Relaxed structures: Cd2ZnSe3

The outermost plane of Se on both faces of a (110) film of Cd2ZnSe3 was replaced by S or Te. The film has 24 atoms in its cell. They relaxed, at the in-plane lattice that an earlier step gave it.

A (110) film of Cd2ZnSe3, about 8 Å thick ({21-30} on the underlying hexagonal axes), relaxed in PBEsol (VASP):
24
Lattice="6.8454 0 0 0 11.1307 0 0 0 20.3569" pbc="T T F"
Se 4.204 8.978 6.438
Se 0.796 6.186 6.692
Cd 6.622 8.504 7.125
Cd 3.152 6.871 7.434
Se 4.443 1.523 7.674
Se 1.083 10.433 8.332
Zn 3.634 10.448 8.274
Zn 6.62 1.305 8.518
Cd 0.077 5.464 9.085
Se 4.277 5.527 9.355
Cd 3.545 2.98 9.617
Se 0.872 3.012 9.809
Se 4.294 9.679 10.548
Cd 0.122 9.711 10.74
Se 0.855 7.164 11.002
Cd 3.5 7.228 11.272
Zn 3.197 0.256 11.839
Se 4.506 2.259 12.025
Zn 0.211 2.243 12.083
Se 1.021 0.037 12.683
Cd 6.575 5.82 12.923
Cd 3.199 4.188 13.231
Se 4.219 6.506 13.665
Se 0.781 3.714 13.919

A (110) film of Cd2ZnSe3, about 8 Å thick ({21-30} on the underlying hexagonal axes), with S for the outermost Se, relaxed in PBEsol (VASP):
24
Lattice="6.8454 0 0 0 11.1307 0 0 0 20.4499" pbc="T T F"
Se 0.799 6.232 6.738
S 4.227 8.946 6.666
Cd 6.574 8.517 7.213
Cd 3.139 6.922 7.507
Se 4.444 1.491 7.719
Zn 3.647 10.413 8.326
Se 1.087 10.425 8.387
Zn 6.625 1.301 8.558
Cd 0.08 5.476 9.126
Se 4.278 5.526 9.39
Cd 3.55 2.974 9.647
Se 0.875 3.021 9.83
Se 4.297 9.67 10.62
Cd 0.127 9.717 10.803
Se 0.855 7.165 11.06
Cd 3.503 7.215 11.324
Zn 3.203 0.26 11.892
Zn 0.225 2.279 12.124
Se 4.51 2.266 12.063
Se 1.021 0.07 12.731
Cd 6.562 5.769 12.943
Cd 3.151 4.174 13.237
Se 4.221 6.459 13.712
S 0.804 3.746 13.784

A (110) film of Cd2ZnSe3, about 8 Å thick ({21-30} on the underlying hexagonal axes), with Te for the outermost Se, relaxed in PBEsol (VASP):
24
Lattice="6.8454 0 0 0 11.1307 0 0 0 20.4499" pbc="T T F"
Te 4.182 9.004 6.214
Se 0.785 6.106 6.75
Cd 6.707 8.481 7.096
Cd 3.172 6.779 7.413
Se 4.442 1.571 7.727
Zn 3.612 10.492 8.284
Se 1.076 10.441 8.362
Zn 6.611 1.312 8.578
Cd 0.07 5.44 9.157
Se 4.271 5.529 9.405
Cd 3.534 2.992 9.691
Se 0.864 2.995 9.905
Se 4.287 9.696 10.545
Cd 0.111 9.699 10.759
Se 0.848 7.162 11.045
Cd 3.492 7.251 11.292
Zn 3.188 0.249 11.872
Se 4.499 2.25 12.088
Zn 0.19 2.2 12.166
Se 1.019 11.12 12.723
Cd 6.595 5.912 13.037
Cd 3.285 4.21 13.354
Se 4.207 6.585 13.7
Te 0.76 3.687 14.236
